Computed properties of In5GaTe2Se4 (P3m1)

The starting structure is that of InSe (R3m), with 1/6 of the In replaced by Ga and 1/3 of the Se replaced by Te in one ordered arrangement.

Structure relaxed by PBE+D3(BJ) in the program VASP. Relaxed separately: the machine-learned potential PET-OMAD-S+D3(BJ).

Computing times, on virtual CPUs of a shared server
Method | k-points | One run
PBE+D3(BJ) (VASP) | 7×7×1 | not given
HSE06@PBE (GPAW) | 4×4×1 | 1.9 min on 4 CPUs
PET-OMAD-S+D3(BJ) | n/a | under 1 s on 1 CPU
One run is the wall time to compute the 12-atom cell from scratch, at fixed geometry with those k-points, plus any analysis of its bands, orbitals and charges, which differs between methods.

Spin-orbit coupling is left out of the properties listed below, though the crystal holds Te.

Method | Band gap (eV) | Formation energy (eV/atom) | Volume per atom (Å³) | Bulk modulus (GPa)
PBE+D3(BJ) | 0.11 | −0.387 | 30.26 | n/a
PET-OMAD-S+D3(BJ) | n/a | −0.336 | 28.18 | 33

At 0 K, PET-OMAD-S+D3(BJ) finds no imaginary vibration in a supercell of 48 atoms.

Trigonal, P3m1 (No. 156), with a = 4.094 Å, c = 25.018 Å
Ga 1a (0, 0, 0.1123)
Se 1a (0, 0, 0.8410), 1c (2/3, 1/3, 0.9571), 1c (2/3, 1/3, 0.1536), 1b (1/3, 2/3, 0.2698)
In 1a (0, 0, 0.0070), 1c (2/3, 1/3, 0.4312), 1c (2/3, 1/3, 0.3198), 1b (1/3, 2/3, 0.7910), 1b (1/3, 2/3, 0.6797)
Te 1a (0, 0, 0.6186), 1b (1/3, 2/3, 0.4921)